Relaxed structures: MgLa2SiO6

In MgLa2SiO6, a fraction x of the La atoms was replaced by Lu. Every composition used one cell of 10 atoms with 2 of these sites, and the atoms and the lattice relaxed.

MgLaLuSiO6 (R3), relaxed in PBEsol:
{"group": "R3", "cell": {"a": 5.352, "c": 12.84}, "sites": [["La", "3a", 0, 0, 0.7509], ["Lu", "3a", 0, 0, 0.2679], ["Mg", "3a", 0, 0, 0.0005], ["O", "9b", 0.027, 0.4278, 0.2449], ["O", "9b", 0.1234, 0.7592, 0.0821], ["Si", "3a", 0, 0, 0.4998]]}
